Y2CuAl (Fm-3m)

This crystal was modelled from Y2CuGa (Fm-3m) by replacing Ga by Al.

The geometry is from r2SCAN (our DFT code, 500 eV cutoff) under symmetry constraints. Single-point runs followed with RPA@r2SCAN (VASP). Values from the hybrid HSE06 (our DFT code) and PBEsol (VASP) follow a separate relaxation.

Computing times, on virtual CPUs of a shared AMD EPYC server
Method | k-points | One run
r2SCAN (our DFT code) | 9×9×9 | 23 s on 1 CPU
r2SCAN (GPAW) | 9×9×9 | not given
PBEsol (VASP) | 9×9×9 | not given
rSCAN (VASP) | 9×9×9 | not given
MS0 (VASP) | 9×9×9 | not given
HSE06 (our DFT code) | 7×7×7 | 34 s on 2 CPUs
HISS (our DFT code) | 7×7×7 | 33 s on 2 CPUs
RPA@r2SCAN (VASP) | n/a | not given
One run is the wall time to compute the 4-atom cell from scratch, at fixed geometry with those k-points, plus any analysis of its bands, orbitals and charges, which differs between methods. The RPA's time for a cell covers about twenty starts of its program, on the primitive cell and several k-meshes, which count as one run.

A machine-learned potential finds that this structure, once disturbed, distorts and gains at least 7 meV per atom. The RPA's numerical error is about 5 meV per atom in a crystal with a clear gap and 15 in one without, or at times three times that, so it doesn't resolve smaller differences. The Fermi velocity is from interpolated bands, which at times puts it 10 to 20% too low. HSE06 tends to make a metal's bands too wide and its moments too large, so a GGA is often nearer to measurement. The density of states is a broadened average over interpolated bands, and can be 20% or more from the value at the Fermi level itself.

The crystal is cubic (Fm-3m). Its primitive cell in fractional coordinates:
a, b, c = 5.042, 5.042, 5.042 Å; α, β, γ = 60°, 60°, 60°
Cu 0 0 0
Al 0.5 0.5 0.5
Y 0.25 0.25 0.25
Y 0.75 0.75 0.75

Property | r2SCAN | HSE06 | PBEsol | RPA@r2SCAN
Formation energy (eV/atom) | −0.329 | −0.376 | −0.286 | −0.332
Volume per atom (Å³) | 22.66 | 22.98 | 21.92 | n/a
Bulk modulus (GPa) | n/a | 67 | 70 | n/a
Density of states at E_F (states/eV per atom) | 0.67 | 0.52 | 0.91 | n/a
Shear modulus (GPa) | n/a | 39 | 32 | n/a
Debye temperature from elasticity (K) | n/a | 331 | 299 | n/a
Highest phonon at Γ (cm⁻¹) | 252 | 248 | 251 | n/a
Mean Fermi velocity (10⁵ m/s) | 3.2 | 3.7 | 2.4 | n/a

It has no band gap in r2SCAN, and the states at the Fermi level are mainly Y d. It has none in HSE06 or HISS either.

At 0 K, r2SCAN finds no imaginary vibration at the zone centre, though the machine-learned potential PET-OMat-S finds it unstable, with imaginary vibration in a supercell of 32 atoms (down to 39i cm⁻¹).